Relaxed structures: Cu2SSe

In Cu2SSe at 6 GPa, every S atom was replaced by O or Te. Each began in the structure of Cu2SSe, and the atoms and the lattice relaxed at 6 GPa within its symmetry.

Cu2SSe (P-6m2), at 6 GPa, relaxed in PBE (VASP):
{"group": "P-6m2", "cell": {"a": 3.846, "c": 16.55}, "sites": [["Cu", "1d", "1/3", "2/3", 0.5], ["Cu", "1e", "2/3", "1/3", 0], ["Cu", "2h", "1/3", "2/3", 0.1393], ["Cu", "2i", "2/3", "1/3", 0.3543], ["S", "1c", "1/3", "2/3", 0], ["S", "2g", 0, 0, 0.1755], ["Se", "1f", "2/3", "1/3", 0.5], ["Se", "2g", 0, 0, 0.3112]]}

Cu2OSe (P-6m2), at 6 GPa, spin-polarized, relaxed in PBE (VASP):
{"group": "P-6m2", "cell": {"a": 3.755, "c": 14.82}, "sites": [["Cu", "1d", "1/3", "2/3", 0.5], ["Cu", "1e", "2/3", "1/3", 0], ["Cu", "2h", "1/3", "2/3", 0.1299], ["Cu", "2i", "2/3", "1/3", 0.3376], ["O", "1c", "1/3", "2/3", 0], ["O", "2g", 0, 0, 0.1617], ["Se", "1f", "2/3", "1/3", 0.5], ["Se", "2g", 0, 0, 0.2863]]}

Cu2TeSe (P-6m2), at 6 GPa, relaxed in PBE (VASP):
{"group": "P-6m2", "cell": {"a": 4.094, "c": 17.593}, "sites": [["Cu", "1d", "1/3", "2/3", 0.5], ["Cu", "1e", "2/3", "1/3", 0], ["Cu", "2h", "1/3", "2/3", 0.1457], ["Cu", "2i", "2/3", "1/3", 0.3623], ["Se", "1f", "2/3", "1/3", 0.5], ["Se", "2g", 0, 0, 0.3323], ["Te", "1c", "1/3", "2/3", 0], ["Te", "2g", 0, 0, 0.1867]]}
